Relaxed structures: OsSe2

In OsSe2, every Se atom was replaced by S or Te. Each began in the structure of OsSe2, and the atoms and the lattice relaxed within its symmetry.

OsSe2 (Pa-3), relaxed in LAK (VASP):
{"group": "Pa-3", "cell": {"a": 6.043}, "sites": [["Os", "4a", 0, 0, 0], ["Se", "8c", 0.1199, 0.6199, 0.8801]]}

OsSe2 (Pa-3), relaxed in BLYP (SIESTA):
{"group": "Pa-3", "cell": {"a": 6.197}, "sites": [["Os", "4a", 0, 0, 0], ["Se", "8c", 0.1247, 0.6247, 0.8753]]}

OsS2 (Pa-3), relaxed in LAK (VASP):
{"group": "Pa-3", "cell": {"a": 5.693}, "sites": [["Os", "4a", 0, 0, 0], ["S", "8c", 0.1127, 0.6127, 0.8873]]}

OsTe2 (Pa-3), relaxed in LAK (VASP):
{"group": "Pa-3", "cell": {"a": 6.52}, "sites": [["Os", "4a", 0, 0, 0], ["Te", "8c", 0.1266, 0.6266, 0.8734]]}

OsTe2 (Pa-3), relaxed in BLYP (SIESTA):
{"group": "Pa-3", "cell": {"a": 6.665}, "sites": [["Os", "4a", 0, 0, 0], ["Te", "8c", 0.128, 0.628, 0.872]]}

OsS2 (Pa-3), held on the lattice of OsSe2, relaxed in PBEsol (VASP):
{"group": "Pa-3", "cell": {"a": 5.943}, "sites": [["Os", "4a", 0, 0, 0], ["S", "8c", 0.12, 0.62, 0.88]]}

OsS2 (Pa-3), held on the lattice of OsSe2, relaxed in LAK (VASP):
{"group": "Pa-3", "cell": {"a": 6.043}, "sites": [["Os", "4a", 0, 0, 0], ["S", "8c", 0.1144, 0.6144, 0.8856]]}

OsS2 (Pa-3), held on the lattice of OsSe2, relaxed in BLYP (SIESTA):
{"group": "Pa-3", "cell": {"a": 6.198}, "sites": [["Os", "4a", 0, 0, 0], ["S", "8c", 0.125, 0.625, 0.875]]}
